Relaxed structures from a DFT study of Pd on Sn's site in SnO2 (P42/mnm)

They can include metastable forms and reference structures, such as a clean host or a free molecule. Learned potentials proposed many of the starting structures, and made any amorphous part.

A periodic cell (O48PdSn23, charge -2, atomic moments summing to 2 μB), relaxed in r2SCAN:
72
Lattice="9.5187 0 0 0 9.5187 0 0 0 9.6027" pbc="T T T"
O 1.474 6.193 0.001
O 3.328 8.047 0.001
O 3.846 0.924 1.607
Sn 2.368 2.366 1.58
Sn 7.158 2.362 1.6
O 0.926 3.844 1.606
O 5.692 3.827 1.607
O 3.83 5.689 1.608
O 8.595 5.673 1.607
Sn 2.368 7.153 1.608
Sn 7.153 7.151 1.58
O 5.675 8.594 1.606
O 8.56 0.96 1.704
O 0.97 8.55 1.721
Sn 4.761 0 3.202
O 1.471 1.471 3.211
O 6.175 1.485 3.216
O 3.306 3.303 3.191
O 8.036 3.345 3.216
Sn 0.002 4.759 3.202
Sn 4.762 4.758 3.197
O 1.49 6.166 3.222
O 6.216 6.214 3.191
O 3.354 8.03 3.222
O 8.048 8.048 3.21
Sn 0.003 9.517 3.176
O 3.826 0.915 4.799
O 8.598 0.921 4.795
Sn 2.383 2.381 4.8
Sn 7.147 2.373 4.799
O 0.916 3.824 4.801
O 5.68 3.839 4.8
O 3.84 5.679 4.8
O 8.604 5.694 4.799
Sn 2.374 7.146 4.8
Sn 7.138 7.137 4.799
O 0.922 8.597 4.805
O 5.696 8.603 4.801
Sn 4.761 0 6.398
Sn 9.517 0.002 6.423
O 1.472 1.47 6.389
O 6.167 1.489 6.378
O 3.304 3.305 6.409
O 8.031 3.353 6.378
Sn 0.001 4.76 6.398
Sn 4.758 4.761 6.403
O 1.485 6.175 6.383
O 6.215 6.216 6.408
O 3.346 8.035 6.383
O 8.049 8.047 6.389
O 8.55 0.968 7.879
O 0.96 8.559 7.896
O 3.845 0.925 7.993
Sn 2.367 2.367 8.02
Sn 7.154 2.366 7.992
O 0.925 3.846 7.993
O 5.69 3.829 7.991
O 3.828 5.692 7.992
O 8.595 5.675 7.993
Sn 2.363 7.158 8
Sn 7.153 7.152 8.019
O 5.674 8.594 7.993
Pd 0.001 0 9.602
Sn 4.761 0.001 9.601
O 1.51 1.509 9.601
O 6.193 1.473 9.599
O 3.334 3.333 9.601
O 8.047 3.327 9.599
Sn 0.001 4.76 9.601
Sn 4.76 4.759 9.601
O 6.186 6.186 9.601
O 8.01 8.009 9.601

A periodic cell (O48PdSn23), relaxed in r2SCAN:
72
Lattice="9.5187 0 0 0 9.5187 0 0 0 9.6027" pbc="T T T"
O 8.102 8.093 -0.001
O 3.833 0.921 1.6
O 8.615 0.899 1.561
Sn 2.359 2.358 1.597
Sn 7.152 2.369 1.589
O 0.923 3.835 1.6
O 5.688 3.832 1.594
O 3.833 5.686 1.594
O 8.597 5.684 1.6
Sn 2.37 7.15 1.588
Sn 7.161 7.16 1.598
O 0.906 8.618 1.562
O 5.687 8.599 1.6
Sn 0.002 0 3.192
Sn 4.761 0 3.2
O 6.234 1.442 3.193
O 1.454 1.456 3.211
O 3.304 3.302 3.189
O 8.079 3.284 3.193
Sn 0.001 4.759 3.199
Sn 4.761 4.759 3.195
O 1.441 6.235 3.193
O 6.216 6.216 3.19
O 3.287 8.077 3.192
O 8.065 8.063 3.211
O 3.849 0.935 4.8
O 8.596 0.921 4.8
Sn 2.392 2.391 4.799
Sn 7.145 2.375 4.8
O 0.937 3.849 4.799
O 5.688 3.832 4.8
O 3.833 5.686 4.799
O 8.584 5.67 4.8
Sn 2.377 7.144 4.799
Sn 7.129 7.127 4.799
O 0.924 8.596 4.8
O 5.672 8.583 4.8
Sn 0 0.001 6.409
Sn 4.76 0.001 6.4
O 6.234 1.442 6.407
O 1.456 1.456 6.388
O 3.304 3.303 6.41
O 8.079 3.284 6.407
Sn 0.001 4.759 6.4
Sn 4.76 4.76 6.404
O 1.442 6.235 6.407
O 6.216 6.217 6.41
O 3.287 8.076 6.407
O 8.066 8.062 6.389
O 3.833 0.921 8
O 8.614 0.9 8.038
Sn 2.358 2.358 8.002
Sn 7.151 2.369 8.011
O 0.923 3.835 7.999
O 5.688 3.833 8.006
O 3.833 5.686 8.006
O 8.597 5.684 7.999
Sn 2.37 7.151 8.012
Sn 7.161 7.16 8.003
O 0.906 8.618 8.037
O 5.688 8.598 8
Pd 0.003 0.001 9.6
Sn 4.76 0.001 9.601
O 1.42 1.426 9.602
O 6.205 1.463 9.601
O 3.285 3.283 9.601
O 8.059 3.313 9.601
Sn 0.001 4.759 9.601
Sn 4.76 4.759 9.601
O 1.462 6.206 9.601
O 6.235 6.236 9.601
O 3.317 8.056 9.602

A periodic cell (O48PdSn23, charge +2), relaxed in r2SCAN:
72
Lattice="9.5187 0 0 0 9.5187 0 0 0 9.6027" pbc="T T T"
Sn 4.769 0.002 0.004
O 3.227 3.208 0.011
O 1.413 6.269 0.034
O 1.582 0.67 0.593
O 1.187 9.018 1.398
O 8.53 0.835 1.542
O 3.897 0.973 1.629
Sn 7.127 2.369 1.588
O 0.932 3.79 1.57
O 5.673 3.816 1.591
O 3.846 5.591 1.581
O 8.577 5.673 1.582
Sn 2.505 7.073 1.572
Sn 7.121 7.137 1.578
O 5.669 8.581 1.603
Sn 2.447 2.416 1.708
O 1.396 6.306 3.122
O 8.144 8.058 3.137
Sn 4.782 0.003 3.211
Sn 9.434 0.123 3.24
O 6.248 1.443 3.211
O 1.419 1.5 3.231
O 8.096 3.257 3.184
Sn 4.802 4.766 3.211
Sn 9.51 4.757 3.182
O 6.224 6.239 3.181
O 3.276 8.093 3.16
O 3.334 3.327 3.258
O 3.816 0.918 4.8
Sn 2.364 2.378 4.807
Sn 7.115 2.409 4.815
O 0.945 3.87 4.791
O 5.712 3.883 4.806
O 3.824 5.728 4.765
O 8.579 5.666 4.778
Sn 2.345 7.165 4.776
Sn 7.17 7.157 4.766
O 5.687 8.585 4.794
O 0.919 8.656 4.762
O 8.566 0.96 4.856
O 3.346 3.35 6.321
O 1.454 1.486 6.44
O 6.183 1.464 6.406
O 8.076 3.283 6.424
Sn 4.759 4.827 6.378
Sn 9.505 4.758 6.39
O 1.424 6.237 6.392
O 6.212 6.236 6.367
O 3.251 8.081 6.402
O 8.076 8.058 6.369
Sn 0.003 9.517 6.408
Sn 4.739 9.51 6.393
Sn 2.494 2.488 7.888
Sn 7.119 7.141 7.947
O 3.765 0.914 8.024
O 8.549 0.869 8.019
Sn 7.114 2.375 8.005
O 0.937 3.794 8.026
O 5.636 3.817 7.975
O 3.774 5.634 8.015
O 8.597 5.679 7.991
Sn 2.349 7.145 8.003
O 0.848 8.595 8.035
O 5.653 8.601 7.983
O 7.963 8.09 9.546
O 6.18 1.476 9.593
O 8.062 3.287 9.594
Sn 4.792 4.735 9.58
Sn 9.499 4.762 9.595
O 6.219 6.214 9.569
O 3.354 8.021 9.587
Pd 9.363 9.439 9.551

A periodic cell (O48PdSn23, charge +2, atomic moments summing to 1.7 μB), relaxed in r2SCAN:
72
Lattice="9.5187 0 0 0 9.5187 0 0 0 9.6027" pbc="T T T"
O 8.124 8.123 -0.001
O 8.623 0.896 1.542
O 0.899 8.621 1.543
O 3.823 0.916 1.594
Sn 2.372 2.369 1.612
Sn 7.138 2.382 1.587
O 0.919 3.821 1.594
O 5.682 3.837 1.591
O 3.837 5.682 1.591
O 8.603 5.695 1.594
Sn 2.382 7.138 1.588
Sn 7.15 7.147 1.613
O 5.698 8.6 1.594
O 6.241 1.436 3.186
O 1.45 1.451 3.203
O 3.306 3.303 3.195
O 8.083 3.278 3.186
Sn 0.002 4.758 3.201
Sn 4.76 4.759 3.2
O 1.438 6.238 3.187
O 6.216 6.213 3.196
O 3.281 8.081 3.187
O 8.069 8.069 3.203
Sn 0.003 9.516 3.201
Sn 4.761 9.517 3.201
O 3.849 0.936 4.799
O 8.596 0.923 4.799
Sn 2.387 2.385 4.798
Sn 7.143 2.376 4.8
O 0.938 3.847 4.8
O 5.689 3.83 4.799
O 3.832 5.687 4.8
O 8.583 5.67 4.799
Sn 2.379 7.14 4.8
Sn 7.135 7.132 4.799
O 0.925 8.594 4.801
O 5.673 8.581 4.8
Sn -0.001 0.001 6.399
O 1.453 1.449 6.395
O 6.239 1.437 6.412
O 3.305 3.304 6.403
O 8.082 3.28 6.412
Sn 0.002 4.759 6.399
Sn 4.761 4.758 6.399
O 1.439 6.238 6.413
O 6.215 6.214 6.403
O 3.281 8.081 6.413
O 8.07 8.066 6.396
Sn 4.76 9.518 6.399
O 3.823 0.917 8.005
Sn 2.371 2.369 7.987
Sn 7.139 2.38 8.011
O 0.918 3.821 8.005
O 5.683 3.836 8.008
O 3.839 5.68 8.008
O 8.602 5.696 8.005
Sn 2.384 7.135 8.011
Sn 7.15 7.148 7.987
O 5.698 8.601 8.005
O 8.62 0.899 8.052
O 0.899 8.62 8.058
Pd 9.517 0.002 9.598
O 1.396 1.395 9.602
O 6.213 1.455 9.601
O 3.274 3.272 9.6
O 8.065 3.306 9.601
Sn 0.002 4.758 9.6
Sn 4.76 4.759 9.601
O 1.456 6.212 9.601
O 6.247 6.245 9.601
O 3.308 8.063 9.601
Sn 4.761 9.518 9.6

A periodic cell (O48PdSn23, charge -1, atomic moments summing to 1 μB), relaxed in r2SCAN:
72
Lattice="9.5187 0 0 0 9.5187 0 0 0 9.6027" pbc="T T T"
O 6.196 1.469 0.01
O 8.051 3.324 0.009
O 3.834 0.923 1.599
Sn 2.352 2.358 1.59
Sn 7.148 2.372 1.617
O 0.918 3.839 1.607
O 5.685 3.835 1.599
O 3.826 5.694 1.597
O 8.596 5.686 1.599
Sn 2.353 7.167 1.575
Sn 7.162 7.168 1.59
O 0.901 8.618 1.587
O 5.681 8.602 1.607
O 8.555 0.964 1.692
Sn 4.754 0.008 3.201
Sn 9.501 0.018 3.187
O 1.47 1.456 3.217
O 6.181 1.48 3.226
O 3.304 3.304 3.187
O 8.04 3.339 3.226
Sn 4.76 4.76 3.193
Sn 9.512 4.766 3.201
O 1.449 6.223 3.186
O 6.216 6.216 3.187
O 8.063 8.05 3.217
O 3.297 8.071 3.185
O 3.84 0.928 4.808
O 8.595 0.925 4.821
Sn 2.392 2.39 4.8
Sn 7.144 2.376 4.814
O 0.929 3.839 4.791
O 5.683 3.837 4.807
O 3.838 5.682 4.792
O 8.591 5.679 4.808
Sn 2.377 7.143 4.785
Sn 7.129 7.128 4.8
O 0.926 8.594 4.779
O 5.681 8.591 4.791
O 6.224 1.448 6.414
O 1.457 1.469 6.383
O 3.304 3.303 6.412
O 8.072 3.296 6.414
Sn 0.009 4.753 6.399
Sn 4.761 4.759 6.406
O 1.481 6.181 6.373
O 6.216 6.215 6.412
O 3.34 8.039 6.373
O 8.051 8.062 6.383
Sn 0.019 9.5 6.412
Sn 4.767 9.511 6.399
O 0.965 8.554 7.907
O 3.84 0.917 7.993
O 8.619 0.9 8.012
Sn 2.359 2.351 8.01
Sn 7.168 2.352 8.024
O 0.924 3.833 8
O 5.695 3.825 8.003
O 3.836 5.684 8
O 8.602 5.679 7.993
Sn 2.373 7.147 7.983
Sn 7.169 7.161 8.01
O 5.687 8.595 8
Pd 0.001 0 9.601
Sn 4.761 0 9.601
O 1.451 1.45 9.601
O 3.299 3.299 9.601
Sn 0.001 4.76 9.601
Sn 4.76 4.759 9.601
O 1.47 6.195 9.59
O 6.221 6.22 9.601
O 3.325 8.05 9.59
O 8.07 8.069 9.601

A periodic cell (O48PdSn23, charge +1, atomic moments summing to 0.9 μB), relaxed in r2SCAN:
72
Lattice="9.5187 0 0 0 9.5187 0 0 0 9.6027" pbc="T T T"
Pd 0 0.001 0
O 8.62 0.897 1.546
O 0.901 8.621 1.548
O 3.824 0.917 1.595
Sn 2.371 2.369 1.613
Sn 7.137 2.382 1.587
O 0.919 3.824 1.595
O 5.682 3.838 1.592
O 3.838 5.681 1.592
O 8.601 5.694 1.595
Sn 2.383 7.137 1.587
Sn 7.15 7.148 1.613
O 5.697 8.601 1.595
Sn 4.761 0 3.201
O 6.24 1.439 3.187
O 1.45 1.452 3.204
O 3.306 3.303 3.195
O 8.082 3.279 3.186
Sn 0.001 4.759 3.201
Sn 4.76 4.759 3.202
O 1.439 6.239 3.187
O 6.215 6.214 3.196
O 3.282 8.08 3.187
O 8.069 8.068 3.204
Sn 0.002 9.517 3.202
O 3.848 0.935 4.8
O 8.595 0.924 4.799
Sn 2.389 2.388 4.8
Sn 7.143 2.377 4.8
O 0.937 3.848 4.8
O 5.69 3.831 4.8
O 3.831 5.688 4.8
O 8.583 5.671 4.8
Sn 2.379 7.141 4.8
Sn 7.132 7.131 4.8
O 0.926 8.595 4.8
O 5.673 8.583 4.8
Sn 0 0.001 6.398
Sn 4.76 0 6.399
O 6.239 1.439 6.413
O 1.452 1.451 6.395
O 3.305 3.304 6.404
O 8.082 3.28 6.413
Sn 0.001 4.76 6.399
Sn 4.76 4.759 6.399
O 1.438 6.24 6.413
O 6.214 6.215 6.404
O 3.281 8.08 6.413
O 8.07 8.066 6.395
O 3.823 0.917 8.005
Sn 2.371 2.37 7.986
Sn 7.138 2.381 8.013
O 0.919 3.825 8.004
O 5.683 3.838 8.008
O 3.838 5.681 8.008
O 8.601 5.695 8.005
Sn 2.383 7.137 8.012
Sn 7.149 7.149 7.986
O 5.696 8.602 8.004
O 8.62 0.897 8.052
O 0.899 8.623 8.056
Sn 4.76 0 9.601
O 1.399 1.4 9.601
O 6.212 1.456 9.601
O 3.275 3.273 9.601
O 8.065 3.307 9.601
Sn 0.001 4.76 9.601
Sn 4.76 4.759 9.601
O 1.456 6.213 9.601
O 6.246 6.246 9.601
O 3.309 8.062 9.601
O 8.121 8.118 9.601

A periodic cell (O96PdSn47), relaxed in r2SCAN:
144
Lattice="-9.5187 -9.5187 0 9.5187 -9.5187 0 0 -9.5187 9.6027" pbc="T T T"
O 1.422 -17.612 0
O -1.459 -15.72 0
Sn 0.001 -14.277 0
O -3.302 -12.821 0
O 1.455 -12.822 0
O -6.201 -10.98 0
O -1.454 -10.973 0
O 3.304 -10.973 0
Sn -4.758 -9.518 0
Sn 0 -9.519 0
Sn 4.759 -9.519 0
Pd 9.517 -9.519 0.002
O -3.304 -8.064 0
O 1.454 -8.065 0
O 6.2 -8.058 0
O -6.233 -6.233 0
O -1.454 -6.215 0
O 3.303 -6.217 0
Sn -4.76 -4.76 0
Sn -0.001 -4.76 0
Sn 4.76 -4.76 0
O -3.286 -3.286 0
O 1.46 -3.317 0
O -1.423 -1.427 -0.001
O -0.909 -18.132 1.559
Sn -2.373 -16.665 1.584
Sn 2.361 -16.676 1.602
O -3.832 -15.205 1.601
O 0.923 -15.205 1.6
O -5.687 -13.351 1.6
O -0.922 -13.351 1.602
O 3.835 -13.353 1.596
Sn -7.146 -11.892 1.585
Sn -2.379 -11.897 1.602
Sn 2.379 -11.898 1.601
Sn 7.158 -11.88 1.601
O -8.611 -10.424 1.558
O -3.832 -10.44 1.602
O 0.924 -10.442 1.605
O 5.687 -10.441 1.599
O -5.687 -8.596 1.599
O -0.924 -8.595 1.605
O 3.832 -8.597 1.603
Sn -2.379 -7.14 1.601
Sn 2.379 -7.14 1.601
O -3.834 -5.684 1.596
O 0.922 -5.686 1.602
O -0.923 -3.833 1.6
O -1.452 -20.491 3.208
Sn 0 -19.038 3.177
O -3.289 -17.592 3.191
O 1.452 -17.585 3.207
O -6.214 -15.733 3.201
O -1.445 -15.748 3.191
O 3.303 -15.735 3.194
Sn -4.759 -14.278 3.196
Sn 0.003 -14.28 3.2
Sn 4.759 -14.278 3.198
O -8.074 -12.808 3.192
O -3.304 -12.823 3.201
O 1.456 -12.822 3.203
O 6.216 -12.821 3.194
O -6.229 -10.964 3.192
O -1.455 -10.974 3.205
O 3.304 -10.974 3.203
Sn -4.761 -9.516 3.2
Sn 0 -9.519 3.209
Sn 4.761 -9.521 3.2
O -3.304 -8.063 3.203
O 1.455 -8.063 3.205
O -1.455 -6.216 3.203
Sn -0.003 -4.758 3.2
O 0.923 -19.961 4.787
O -5.68 -18.11 4.799
O -0.924 -18.114 4.787
O 3.839 -18.111 4.804
Sn -7.135 -16.654 4.804
Sn -2.379 -16.659 4.798
Sn 2.384 -16.654 4.799
O -8.592 -15.199 4.799
O -3.834 -15.203 4.8
O 0.927 -15.199 4.804
O 5.685 -15.203 4.803
O -5.685 -13.353 4.8
O -0.927 -13.358 4.799
O 3.834 -13.353 4.803
O 8.592 -13.358 4.804
Sn -7.14 -11.897 4.798
Sn -2.384 -11.902 4.804
Sn 2.378 -11.897 4.805
Sn 7.135 -11.903 4.799
O -3.839 -10.445 4.799
O 0.924 -10.442 4.815
O 5.68 -10.446 4.803
O -0.923 -8.595 4.816
Sn -2.379 -7.14 4.805
Sn 0.002 -23.798 6.403
O 1.455 -22.341 6.4
O -1.455 -20.493 6.398
O 3.304 -20.493 6.4
Sn -4.761 -19.035 6.402
Sn 0 -19.037 6.394
Sn 4.761 -19.04 6.403
O -3.304 -17.582 6.4
O 1.455 -17.582 6.397
O 6.23 -17.593 6.412
O -6.216 -15.735 6.409
O -1.456 -15.734 6.399
O 3.305 -15.733 6.402
O 8.074 -15.749 6.412
Sn -4.76 -14.278 6.405
Sn -0.003 -14.276 6.403
Sn 4.759 -14.278 6.407
O -3.303 -12.821 6.409
O 1.444 -12.808 6.411
O 6.214 -12.823 6.402
O -1.452 -10.972 6.395
O 3.29 -10.964 6.411
Sn 0 -9.52 6.425
O 1.452 -8.066 6.396
O 0.923 -24.724 8.003
O -0.922 -22.87 8.001
O 3.834 -22.872 8.007
Sn -2.379 -21.416 8.001
Sn 2.379 -21.416 8.002
O -3.832 -19.959 8
O 0.924 -19.961 7.998
O 5.687 -19.96 8.003
O -5.687 -18.115 8.004
O -0.924 -18.114 7.998
O 3.832 -18.116 8
O 8.612 -18.133 8.045
Sn -7.157 -16.676 8.001
Sn -2.379 -16.658 8.002
Sn 2.379 -16.659 8.001
Sn 7.146 -16.665 8.019
O -3.835 -15.203 8.007
O 0.922 -15.205 8.001
O 5.687 -15.205 8.002
O -0.923 -13.351 8.003
O 3.832 -13.351 8.002
Sn -2.361 -11.88 8.001
Sn 2.372 -11.891 8.018
O 0.908 -10.423 8.045

A periodic cell (O96PdSn47, charge -1, atomic moments summing to 1 μB), relaxed in r2SCAN:
144
Lattice="-9.5187 -9.5187 0 9.5187 -9.5187 0 0 -9.5187 9.6027" pbc="T T T"
O -1.472 -15.712 0.008
Sn -0.004 -14.284 0.002
O -3.302 -12.821 0
O -1.453 -10.972 0
Sn 0 -9.519 0
Sn 4.765 -9.515 0.002
O -8.071 -8.071 0
O -3.303 -8.067 0.003
O 1.453 -8.066 0
O 6.193 -8.047 0.008
O -6.217 -6.218 0
O -1.452 -6.216 0.003
O 3.302 -6.217 0
Sn -4.759 -4.759 0
Sn 4.759 -4.759 0
O -3.301 -3.301 0
O -1.447 -1.448 0
Pd 0 0 0
Sn -2.383 -16.655 1.616
Sn 2.357 -16.678 1.593
O -3.843 -15.195 1.606
O 0.921 -15.195 1.607
O 3.837 -13.356 1.6
O -5.695 -13.343 1.598
O -0.922 -13.342 1.6
Sn -7.167 -11.871 1.581
Sn -2.379 -11.895 1.602
Sn 2.382 -11.901 1.597
Sn 7.159 -11.876 1.593
O -8.617 -10.42 1.595
O -3.828 -10.439 1.601
O 0.927 -10.446 1.598
O 5.677 -10.44 1.607
O -5.676 -8.594 1.601
O -0.922 -8.597 1.604
O 3.823 -8.597 1.6
Sn -2.376 -7.143 1.604
Sn 2.376 -7.139 1.602
O -3.829 -5.689 1.597
O 0.92 -5.69 1.6
O -0.925 -3.843 1.601
O -0.975 -18.063 1.701
O -1.454 -20.505 3.214
Sn -0.023 -19.015 3.18
O 1.467 -17.584 3.214
O -3.351 -17.549 3.226
O -6.22 -15.727 3.201
O -1.488 -15.686 3.226
O 3.309 -15.737 3.191
Sn -4.772 -14.266 3.199
Sn -0.006 -14.274 3.204
Sn 4.768 -14.286 3.199
O -8.072 -12.815 3.194
O -3.31 -12.817 3.201
O 1.46 -12.829 3.195
O 6.218 -12.827 3.191
O -6.222 -10.966 3.194
O -1.456 -10.974 3.203
O 3.311 -10.979 3.195
Sn -4.761 -9.518 3.2
Sn 0.005 -9.524 3.207
Sn 4.755 -9.512 3.204
O -3.298 -8.069 3.205
O 1.455 -8.062 3.203
O -1.449 -6.221 3.205
Sn 0 -4.758 3.2
Sn 2.366 -21.404 4.793
O -3.828 -19.959 4.796
O 0.914 -19.951 4.793
O -0.936 -18.102 4.816
O 3.842 -18.109 4.804
Sn -7.136 -16.652 4.805
Sn 2.385 -16.655 4.798
Sn -2.39 -16.647 4.808
O -8.589 -15.195 4.799
O -3.848 -15.189 4.807
O 0.922 -15.209 4.796
O 5.696 -15.215 4.801
O 3.848 -13.367 4.796
O 8.59 -13.361 4.804
O -5.696 -13.341 4.802
O -0.922 -13.347 4.807
Sn -2.385 -11.902 4.805
Sn 2.39 -11.909 4.795
Sn 7.136 -11.904 4.798
O 0.936 -10.454 4.787
O -3.842 -10.448 4.799
O -0.914 -8.605 4.809
O 3.828 -8.597 4.807
Sn -2.366 -7.153 4.81
Sn 0 -23.798 6.403
O 1.449 -22.335 6.398
O -1.455 -20.494 6.4
O 3.298 -20.487 6.398
Sn -4.755 -19.044 6.399
Sn -0.005 -19.032 6.396
Sn 4.761 -19.038 6.403
O -3.311 -17.577 6.408
O 1.456 -17.582 6.4
O 6.222 -17.59 6.409
O -6.218 -15.729 6.412
O -1.46 -15.727 6.408
O 3.31 -15.739 6.402
O 8.072 -15.741 6.409
Sn -4.768 -14.27 6.404
Sn 0.006 -14.283 6.399
Sn 4.772 -14.291 6.404
O 1.488 -12.87 6.377
O -3.309 -12.819 6.413
O 6.22 -12.829 6.402
O -1.467 -10.973 6.389
O 3.351 -11.007 6.377
Sn 0.023 -9.541 6.423
O 1.454 -8.051 6.389
O 0.975 -10.493 7.902
O 0.925 -24.713 8.002
O -0.92 -22.866 8.003
O 3.829 -22.867 8.006
Sn -2.376 -21.417 8.001
Sn 2.376 -21.413 7.999
O -3.823 -19.959 8.003
O 0.922 -19.959 7.999
O 5.676 -19.963 8.002
O -5.677 -18.117 7.996
O -0.927 -18.111 8.005
O 3.829 -18.117 8.002
O 8.617 -18.136 8.008
Sn -7.159 -16.68 8.01
Sn -2.382 -16.655 8.006
Sn 2.379 -16.662 8.001
Sn 7.167 -16.685 8.022
O -3.837 -15.201 8.004
O 0.922 -15.214 8.003
O 5.695 -15.214 8.005
O -0.921 -13.361 7.996
O 3.843 -13.361 7.997
Sn -2.357 -11.879 8.01
Sn 2.383 -11.901 7.987
O 1.452 -22.34 9.6
O -6.193 -20.51 9.595
O 3.303 -20.489 9.6
Sn -4.765 -19.041 9.601
Sn 0.004 -14.272 9.601
O 1.472 -12.844 9.595

A periodic cell (O96PdSn47, charge +1, atomic moments summing to 0.9 μB), relaxed in r2SCAN:
144
Lattice="-9.5187 -9.5187 0 9.5187 -9.5187 0 0 -9.5187 9.6027" pbc="T T T"
O -1.454 -15.731 0
Sn 0.001 -14.274 0
O -3.305 -12.822 0
O 1.457 -12.825 0
O -6.212 -10.974 0
O -1.455 -10.974 0
O 3.307 -10.976 0
Sn -4.755 -9.518 0
Sn 0 -9.519 0
Sn 4.755 -9.519 0
O -8.113 -8.112 0
O -3.307 -8.061 0
O 1.455 -8.063 0
O 6.211 -8.064 0
O -6.241 -6.242 0
O -1.457 -6.212 0
O 3.305 -6.215 0
Sn -4.759 -4.759 0
Sn -0.001 -4.764 0
Sn 4.759 -4.759 0
O -3.277 -3.277 0
O 1.454 -3.306 0
O -1.406 -1.406 -0.001
Pd -0.001 0.001 0.001
O -0.902 -18.137 1.551
Sn -2.379 -16.659 1.589
Sn 2.369 -16.668 1.611
O -3.832 -15.205 1.6
O 0.922 -15.215 1.595
O -5.687 -13.351 1.6
O -0.924 -13.356 1.602
O 3.837 -13.355 1.594
Sn -7.14 -11.897 1.59
Sn -2.379 -11.898 1.6
Sn 2.379 -11.897 1.6
Sn 7.15 -11.887 1.611
O -8.617 -10.418 1.55
O -3.837 -10.442 1.602
O 0.925 -10.443 1.603
O 5.696 -10.44 1.594
O -5.697 -8.598 1.595
O -0.925 -8.595 1.603
O 3.837 -8.596 1.603
Sn -2.379 -7.14 1.6
Sn 2.379 -7.139 1.6
O -3.836 -5.682 1.594
O 0.924 -5.681 1.602
O -0.922 -3.823 1.594
O -1.45 -20.488 3.204
Sn 0 -19.037 3.194
O -3.282 -17.599 3.189
O 1.45 -17.586 3.204
O -1.437 -15.757 3.189
O -6.213 -15.732 3.198
O 3.303 -15.735 3.2
Sn -4.759 -14.278 3.198
Sn 0.004 -14.281 3.2
Sn 4.759 -14.278 3.201
O -8.081 -12.8 3.189
O -3.306 -12.824 3.198
O 1.457 -12.825 3.201
O 6.215 -12.821 3.2
O -6.237 -10.957 3.189
O -1.455 -10.974 3.202
O 3.307 -10.977 3.201
Sn -4.762 -9.515 3.2
Sn 0 -9.519 3.206
Sn 4.762 -9.523 3.2
O -3.307 -8.061 3.201
O 1.455 -8.063 3.202
O -1.458 -6.212 3.201
Sn -0.004 -4.756 3.2
O 0.925 -19.962 4.792
O -5.68 -18.11 4.798
O -0.925 -18.113 4.793
O 3.838 -18.11 4.805
Sn -2.378 -16.659 4.799
Sn 2.382 -16.656 4.805
O -8.591 -15.198 4.798
O -3.833 -15.204 4.798
O 0.929 -15.198 4.805
O 5.686 -15.204 4.804
O -5.686 -13.352 4.798
O -0.929 -13.358 4.798
O 3.833 -13.352 4.805
O 8.591 -13.358 4.805
Sn -7.14 -11.897 4.799
Sn -2.382 -11.901 4.798
Sn 2.378 -11.897 4.804
Sn 7.137 -11.901 4.804
O -3.838 -10.446 4.798
O 0.925 -10.443 4.81
O 5.68 -10.446 4.805
O -0.925 -8.594 4.81
Sn -2.378 -7.141 4.804
Sn 2.382 -7.137 4.798
Sn 0.004 -23.8 6.403
O 1.458 -22.344 6.401
O -1.455 -20.493 6.401
O 3.307 -20.495 6.402
Sn -4.762 -19.033 6.403
Sn 0 -19.037 6.397
Sn 4.762 -19.041 6.402
O -3.308 -17.579 6.401
O 1.455 -17.582 6.401
O 6.237 -17.599 6.414
O 8.081 -15.757 6.414
O -6.216 -15.735 6.403
O -1.458 -15.731 6.401
O 3.306 -15.733 6.405
Sn -4.76 -14.278 6.402
Sn -0.004 -14.275 6.403
Sn 4.759 -14.278 6.405
O -3.304 -12.821 6.403
O 1.437 -12.799 6.414
O 6.213 -12.824 6.404
O -1.45 -10.97 6.399
O 3.282 -10.957 6.414
Sn 0 -9.519 6.408
O 1.45 -8.068 6.399
O 0.922 -24.733 8.008
O -0.924 -22.875 8
O 3.836 -22.875 8.009
Sn -2.379 -21.417 8.003
Sn 2.379 -21.416 8.002
O -3.837 -19.96 8
O 0.925 -19.962 8
O 5.697 -19.958 8.008
O -5.697 -18.116 8.008
O -0.925 -18.113 8
O 3.837 -18.114 8
Sn -7.15 -16.668 7.992
Sn -2.379 -16.659 8.002
Sn 2.379 -16.658 8.003
Sn 7.14 -16.659 8.013
O -3.837 -15.201 8.009
O 0.924 -15.2 8
O 5.687 -15.205 8.003
O 3.832 -13.351 8.003
O -0.922 -13.341 8.008
Sn -2.369 -11.888 7.992
Sn 2.378 -11.897 8.013
O 8.617 -18.138 8.053
O 0.901 -10.418 8.052
